Relaxed structures: SnSi4C5

In SnSi4C5, every Sn atom was replaced by Ti, Ge or Pb. Each began in the structure of SnSi4C5, and the atoms and the lattice relaxed within its symmetry.

SnSi4C5 (Imm2), relaxed in r2SCAN:
{"group": "Imm2", "cell": {"a": 3.166, "b": 15.909, "c": 4.49}, "sites": [["C", "2a", 0, 0, 0.0615], ["C", "4d", 0, 0.1998, 0.9898], ["C", "4d", 0, 0.3878, 0.9829], ["Si", "4d", 0, 0.1051, 0.2507], ["Si", "4d", 0, 0.2962, 0.2451], ["Sn", "2b", 0, 0.5, 0.2514]]}

SnSi4C5 (Imm2), relaxed in HSE06:
{"group": "Imm2", "cell": {"a": 3.16, "b": 15.873, "c": 4.48}, "sites": [["C", "2a", 0, 0, 0.9396], ["C", "4d", 0, 0.1998, 0.0102], ["C", "4d", 0, 0.388, 0.0166], ["Si", "4d", 0, 0.1051, 0.7493], ["Si", "4d", 0, 0.2962, 0.7547], ["Sn", "2b", 0, 0.5, 0.7486]]}

TiSi4C5 (Imm2), relaxed in PBEsol:
{"group": "Imm2", "cell": {"a": 3.111, "b": 15.764, "c": 4.417}, "sites": [["C", "2a", 0, 0, 0.0301], ["C", "4d", 0, 0.2002, 0.9957], ["C", "4d", 0, 0.3924, 0.9918], ["Si", "4d", 0, 0.1031, 0.2504], ["Si", "4d", 0, 0.2979, 0.2491], ["Ti", "2b", 0, 0.5, 0.2457]]}

GeSi4C5 (Imm2), relaxed in r2SCAN:
{"group": "Imm2", "cell": {"a": 3.11, "b": 15.555, "c": 4.397}, "sites": [["C", "2a", 0, 0, 0.0197], ["C", "4d", 0, 0.2, 0.9965], ["C", "4d", 0, 0.396, 0.9938], ["Ge", "2b", 0, 0.5, 0.252], ["Si", "4d", 0, 0.1017, 0.2503], ["Si", "4d", 0, 0.2988, 0.2485]]}

GeSi4C5 (Imm2), relaxed in PBEsol:
{"group": "Imm2", "cell": {"a": 3.11, "b": 15.554, "c": 4.396}, "sites": [["C", "2a", 0, 0, 0.0196], ["C", "4d", 0, 0.2, 0.9964], ["C", "4d", 0, 0.396, 0.9939], ["Ge", "2b", 0, 0.5, 0.2519], ["Si", "4d", 0, 0.1018, 0.2503], ["Si", "4d", 0, 0.2988, 0.2486]]}

GeSi4C5 (Imm2), relaxed in HSE06:
{"group": "Imm2", "cell": {"a": 3.105, "b": 15.529, "c": 4.39}, "sites": [["C", "2a", 0, 0, 0.0195], ["C", "4d", 0, 0.2, 0.9964], ["C", "4d", 0, 0.396, 0.994], ["Ge", "2b", 0, 0.5, 0.2521], ["Si", "4d", 0, 0.1017, 0.2503], ["Si", "4d", 0, 0.2988, 0.2485]]}

PbSi4C5 (Imm2), relaxed in PBEsol:
{"group": "Imm2", "cell": {"a": 3.184, "b": 16.05, "c": 4.525}, "sites": [["C", "2a", 0, 0, 0.082], ["C", "4d", 0, 0.1996, 0.9871], ["C", "4d", 0, 0.3838, 0.9771], ["Pb", "2b", 0, 0.5, 0.2488], ["Si", "4d", 0, 0.1065, 0.2504], ["Si", "4d", 0, 0.295, 0.2449]]}

PbSi4C5 (Imm2), relaxed in HSE06:
{"group": "Imm2", "cell": {"a": 3.179, "b": 16.012, "c": 4.518}, "sites": [["C", "2a", 0, 0, 0.0797], ["C", "4d", 0, 0.1996, 0.9874], ["C", "4d", 0, 0.3843, 0.978], ["Pb", "2b", 0, 0.5, 0.2494], ["Si", "4d", 0, 0.1063, 0.2506], ["Si", "4d", 0, 0.2952, 0.2445]]}

GeSi4C5 (Imm2), held on the lattice of SnSi4C5, relaxed in r2SCAN:
{"group": "Imm2", "cell": {"a": 3.166, "b": 15.909, "c": 4.49}, "sites": [["C", "2a", 0, 0, 0.02], ["C", "4d", 0, 0.2, 0.9967], ["C", "4d", 0, 0.3959, 0.9938], ["Ge", "2b", 0, 0.5, 0.2525], ["Si", "4d", 0, 0.1017, 0.2501], ["Si", "4d", 0, 0.2988, 0.2481]]}

GeSi4C5 (Imm2), held on the lattice of SnSi4C5, relaxed in PBEsol:
{"group": "Imm2", "cell": {"a": 3.165, "b": 15.901, "c": 4.485}, "sites": [["C", "2a", 0, 0, 0.0199], ["C", "4d", 0, 0.2, 0.9967], ["C", "4d", 0, 0.3959, 0.9939], ["Ge", "2b", 0, 0.5, 0.2523], ["Si", "4d", 0, 0.1017, 0.2501], ["Si", "4d", 0, 0.2988, 0.2482]]}

GeSi4C5 (Imm2), held on the lattice of SnSi4C5, relaxed in HSE06:
{"group": "Imm2", "cell": {"a": 3.16, "b": 15.873, "c": 4.48}, "sites": [["C", "2a", 0, 0, 0.9803], ["C", "4d", 0, 0.2, 0.0034], ["C", "4d", 0, 0.396, 0.0059], ["Ge", "2b", 0, 0.5, 0.7475], ["Si", "4d", 0, 0.1017, 0.7498], ["Si", "4d", 0, 0.2988, 0.7519]]}
